Relaxed structures: MgSe

Biaxial strain was applied to MgSe in the (0001) plane. Positive strain is tensile. The atoms and the rest of the lattice relaxed, so that the only stress is the imposed one.

MgSe (P63mc), -2% biaxial strain in the (0001) plane, relaxed in PBEsol (VASP):
{"group": "P6_3mc", "cell": {"a": 4.135, "c": 6.917}, "sites": [["Mg", "2b", "1/3", "2/3", 0.0019], ["Se", "2b", "1/3", "2/3", 0.3731]]}

MgSe (P63mc), -2% biaxial strain in the (0001) plane, relaxed in PBE (SIESTA):
{"group": "P6_3mc", "cell": {"a": 4.204, "c": 7.025}, "sites": [["Mg", "2b", "1/3", "2/3", 0.0016], ["Se", "2b", "1/3", "2/3", 0.3734]]}

MgSe (P63mc), -1% biaxial strain in the (0001) plane, relaxed in PBEsol (VASP):
{"group": "P6_3mc", "cell": {"a": 4.177, "c": 6.852}, "sites": [["Mg", "2b", "1/3", "2/3", 0.9998], ["Se", "2b", "1/3", "2/3", 0.3752]]}

MgSe (P63mc), -1% biaxial strain in the (0001) plane, relaxed in PBE (SIESTA):
{"group": "P6_3mc", "cell": {"a": 4.247, "c": 6.964}, "sites": [["Mg", "2b", "1/3", "2/3", 0.9997], ["Se", "2b", "1/3", "2/3", 0.3753]]}

MgSe (P63mc), +1% biaxial strain in the (0001) plane, relaxed in PBEsol (VASP):
{"group": "P6_3mc", "cell": {"a": 4.262, "c": 6.709}, "sites": [["Mg", "2b", "1/3", "2/3", 0.9953], ["Se", "2b", "1/3", "2/3", 0.3797]]}

MgSe (P63mc), +1% biaxial strain in the (0001) plane, relaxed in PBE (SIESTA):
{"group": "P6_3mc", "cell": {"a": 4.333, "c": 6.832}, "sites": [["Mg", "2b", "1/3", "2/3", 0.9956], ["Se", "2b", "1/3", "2/3", 0.3794]]}

MgSe (P63mc), +2% biaxial strain in the (0001) plane, relaxed in PBEsol (VASP):
{"group": "P6_3mc", "cell": {"a": 4.304, "c": 6.631}, "sites": [["Mg", "2b", "1/3", "2/3", 0.9928], ["Se", "2b", "1/3", "2/3", 0.3822]]}

MgSe (P63mc), +2% biaxial strain in the (0001) plane, relaxed in PBE (SIESTA):
{"group": "P6_3mc", "cell": {"a": 4.376, "c": 6.756}, "sites": [["Mg", "2b", "1/3", "2/3", 0.9932], ["Se", "2b", "1/3", "2/3", 0.3818]]}

MgSe (P63mc), +2% biaxial strain in the (0001) plane, other dimensions held, relaxed in PBEsol (VASP):
{"group": "P6_3mc", "cell": {"a": 4.304, "c": 6.782}, "sites": [["Mg", "2b", "1/3", "2/3", 0.9956], ["Se", "2b", "1/3", "2/3", 0.3794]]}

MgSe (P63mc), +2% biaxial strain in the (0001) plane, other dimensions held, relaxed in PBE (SIESTA):
{"group": "P6_3mc", "cell": {"a": 4.376, "c": 6.902}, "sites": [["Mg", "2b", "1/3", "2/3", 0.9958], ["Se", "2b", "1/3", "2/3", 0.3792]]}
